Crystal record: CsCdGaP2 (C2/m)

CsCdGaP2 was derived from CsCdInP2 (C2/m) by replacing In by Ga.

Method
We optimised the atoms and lattice with plane-wave r2SCAN in VASP, keeping the symmetry. We then ran the hybrid HSE06 (VASP) on the result. For comparison we relaxed it with PBEsol (VASP) and the machine-learned potential PET-MAD-S 1.6.

Computing times, on virtual CPUs of a shared Intel Xeon server
Method | k-points | One run
r2SCAN (VASP) | 8×8×4 | 4 min on 12 CPUs
PBEsol (VASP) | 8×8×4 | 3.4 min on 4 CPUs
r2SCAN+D3(BJ) (VASP) | 8×8×4 | 11 min on 4 CPUs
HSE06 (VASP) | 5×5×2 | 37 min on 16 CPUs
PET-MAD-S 1.6 | n/a | under 1 s on 1 CPU
One run is the wall time to compute the 10-atom cell from scratch, at fixed geometry with those k-points, plus any analysis of its bands, orbitals and charges, which differs between methods.

The formation energy's elemental references include orthorhombic P.

Structure
data_CsCdGaP2
_symmetry_space_group_name_H-M 'C2/m'
_symmetry_Int_Tables_number 12
_cell_length_a 13.646
_cell_length_b 4.154
_cell_length_c 10.185
_cell_angle_alpha 90
_cell_angle_beta 98.74
_cell_angle_gamma 90
loop_
_atom_site_label
_atom_site_fract_x
_atom_site_fract_y
_atom_site_fract_z
P1 0.109 0 0.7887
P2 0.3833 0 0.56
Cd1 0.1858 0 0.5702
Ga1 0.4501 0 0.3297
Cs1 0.1519 0 0.1538

Properties
Property | Method and value
Band gap (eV) | r2SCAN gives 0.73, HSE06 gives 1.12, PBEsol gives 0.46
Formation energy (eV/atom) | r2SCAN gives −0.378, PBEsol gives −0.281, PET-MAD-S 1.6 gives −0.413
Volume per atom (Å³) | r2SCAN gives 28.53, PBEsol gives 27.58, PET-MAD-S 1.6 gives 28.28
Bulk modulus (GPa) | PET-MAD-S 1.6 gives 29
Harmonic-mean electron mass (m_e) | r2SCAN gives 0.186, PBEsol gives 0.157

In r2SCAN the gap is nearly direct; the valence edge is mainly P p; the conduction edge is mainly Ga s and P s.

Stability
At 0 K, PET-MAD-S 1.6 finds no imaginary vibration in a supercell of 40 atoms.